Relaxed structures: TaSn3S8

In TaSn3S8, one S atom in 24 (site 4 of 4) was replaced by As or Se. All runs used one cell of 36 atoms, in which the atoms and the lattice relaxed.

TaSn3S8 (P-3m1), relaxed in rVV10:
{"group": "P-3m1", "cell": {"a": 3.658, "c": 23.506}, "sites": [["S", "2d", "1/3", "2/3", 0.0607], ["S", "2d", "1/3", "2/3", 0.3109], ["S", "2d", "1/3", "2/3", 0.5645], ["S", "2d", "1/3", "2/3", 0.8182], ["Sn", "1b", 0, 0, 0.5], ["Sn", "2c", 0, 0, 0.2464], ["Ta", "1a", 0, 0, 0]]}

TaSn3S8 (P-3m1), relaxed in HSE06+D3(BJ):
{"group": "P-3m1", "cell": {"a": 3.545, "c": 22.93}, "sites": [["S", "2d", "1/3", "2/3", 0.1812], ["S", "2d", "1/3", "2/3", 0.4354], ["S", "2d", "1/3", "2/3", 0.6897], ["S", "2d", "1/3", "2/3", 0.9377], ["Sn", "1b", 0, 0, 0.5], ["Sn", "2c", 0, 0, 0.2458], ["Ta", "1a", 0, 0, 0]]}

As substituting for S (site 4 of 4) in TaSn3S8 (P-3m1), 1 in 24, relaxed in r2SCAN+D3(BJ):
{"group": "P31m", "cell": {"a": 6.214, "c": 23.848}, "sites": [["As", "1a", 0, 0, 0.5696], ["S", "1a", 0, 0, 0.0599], ["S", "1a", 0, 0, 0.3076], ["S", "1a", 0, 0, 0.8177], ["S", "2b", "1/3", "2/3", 0.0598], ["S", "2b", "1/3", "2/3", 0.3074], ["S", "2b", "1/3", "2/3", 0.5619], ["S", "2b", "1/3", "2/3", 0.8179], ["S", "3c", 0, 0.3331, 0.1828], ["S", "3c", 0, 0.3334, 0.9409], ["S", "3c", 0, 0.3341, 0.693], ["S", "3c", 0, 0.3408, 0.4346], ["Sn", "3c", 0, 0.6665, 0.7552], ["Sn", "3c", 0, 0.6666, 0.2455], ["Sn", "3c", 0, 0.6698, 0.4979], ["Ta", "3c", 0, 0.6668, 0.0004]]}

As substituting for S (site 4 of 4) in TaSn3S8 (P-3m1), 1 in 24, relaxed in rVV10:
{"group": "P31m", "cell": {"a": 6.339, "c": 23.58}, "sites": [["As", "1a", 0, 0, 0.5725], ["S", "1a", 0, 0, 0.0608], ["S", "1a", 0, 0, 0.3102], ["S", "1a", 0, 0, 0.8189], ["S", "2b", "1/3", "2/3", 0.0607], ["S", "2b", "1/3", "2/3", 0.31], ["S", "2b", "1/3", "2/3", 0.5643], ["S", "2b", "1/3", "2/3", 0.8192], ["S", "3c", 0, 0.333, 0.1813], ["S", "3c", 0, 0.3334, 0.9399], ["S", "3c", 0, 0.3342, 0.6902], ["S", "3c", 0, 0.3413, 0.4328], ["Sn", "3c", 0, 0.6666, 0.246], ["Sn", "3c", 0, 0.6666, 0.7545], ["Sn", "3c", 0, 0.6691, 0.498], ["Ta", "3c", 0, 0.667, 0.0003]]}

As substituting for S (site 4 of 4) in TaSn3S8 (P-3m1), 1 in 24, relaxed in HSE06+D3(BJ):
{"group": "P31m", "cell": {"a": 6.139, "c": 22.976}, "sites": [["As", "1a", 0, 0, 0.5726], ["S", "1a", 0, 0, 0.0624], ["S", "1a", 0, 0, 0.3095], ["S", "1a", 0, 0, 0.8197], ["S", "2b", "1/3", "2/3", 0.0623], ["S", "2b", "1/3", "2/3", 0.3093], ["S", "2b", "1/3", "2/3", 0.5644], ["S", "2b", "1/3", "2/3", 0.82], ["S", "3c", 0, 0.3331, 0.1805], ["S", "3c", 0, 0.3334, 0.9381], ["S", "3c", 0, 0.3345, 0.6909], ["S", "3c", 0, 0.3409, 0.4328], ["Sn", "3c", 0, 0.6665, 0.7551], ["Sn", "3c", 0, 0.6666, 0.2454], ["Sn", "3c", 0, 0.6704, 0.4982], ["Ta", "3c", 0, 0.667, 0.0002]]}

Se substituting for S (site 4 of 4) in TaSn3S8 (P-3m1), 1 in 24, relaxed in r2SCAN+D3(BJ):
{"group": "P31m", "cell": {"a": 6.226, "c": 23.827}, "sites": [["S", "1a", 0, 0, 0.0597], ["S", "1a", 0, 0, 0.3076], ["S", "1a", 0, 0, 0.8177], ["S", "2b", "1/3", "2/3", 0.0597], ["S", "2b", "1/3", "2/3", 0.3076], ["S", "2b", "1/3", "2/3", 0.5607], ["S", "2b", "1/3", "2/3", 0.8178], ["S", "3c", 0, 0.3324, 0.4359], ["S", "3c", 0, 0.3333, 0.9409], ["S", "3c", 0, "1/3", 0.1829], ["S", "3c", 0, 0.3339, 0.6931], ["Se", "1a", 0, 0, 0.5672], ["Sn", "3c", 0, 0.664, 0.4983], ["Sn", "3c", 0, 0.6667, 0.2453], ["Sn", "3c", 0, 0.6667, 0.7554], ["Ta", "3c", 0, 0.6667, 0.0003]]}

Se substituting for S (site 4 of 4) in TaSn3S8 (P-3m1), 1 in 24, relaxed in rVV10:
{"group": "P31m", "cell": {"a": 6.348, "c": 23.566}, "sites": [["S", "1a", 0, 0, 0.0607], ["S", "1a", 0, 0, 0.31], ["S", "1a", 0, 0, 0.8192], ["S", "2b", "1/3", "2/3", 0.0607], ["S", "2b", "1/3", "2/3", 0.3101], ["S", "2b", "1/3", "2/3", 0.5625], ["S", "2b", "1/3", "2/3", 0.8193], ["S", "3c", 0, 0.3326, 0.4338], ["S", "3c", 0, 0.3333, 0.1814], ["S", "3c", 0, 0.3333, 0.94], ["S", "3c", 0, 0.3341, 0.6906], ["Se", "1a", 0, 0, 0.5695], ["Sn", "3c", 0, 0.6637, 0.4982], ["Sn", "3c", 0, 0.6666, 0.2458], ["Sn", "3c", 0, 0.6667, 0.755], ["Ta", "3c", 0, 0.6668, 0.0004]]}

Se substituting for S (site 4 of 4) in TaSn3S8 (P-3m1), 1 in 24, relaxed in HSE06+D3(BJ):
{"group": "P31m", "cell": {"a": 6.151, "c": 22.988}, "sites": [["S", "1a", 0, 0, 0.0623], ["S", "1a", 0, 0, 0.3094], ["S", "1a", 0, 0, 0.8197], ["S", "2b", "1/3", "2/3", 0.0623], ["S", "2b", "1/3", "2/3", 0.3095], ["S", "2b", "1/3", "2/3", 0.5628], ["S", "2b", "1/3", "2/3", 0.8198], ["S", "3c", 0, 0.3325, 0.434], ["S", "3c", 0, 0.3333, 0.1809], ["S", "3c", 0, 0.3333, 0.9383], ["S", "3c", 0, 0.3341, 0.6911], ["Se", "1a", 0, 0, 0.5694], ["Sn", "3c", 0, 0.6641, 0.4984], ["Sn", "3c", 0, 0.6666, 0.2452], ["Sn", "3c", 0, 0.6667, 0.7555], ["Ta", "3c", 0, 0.6667, 0.0003]]}
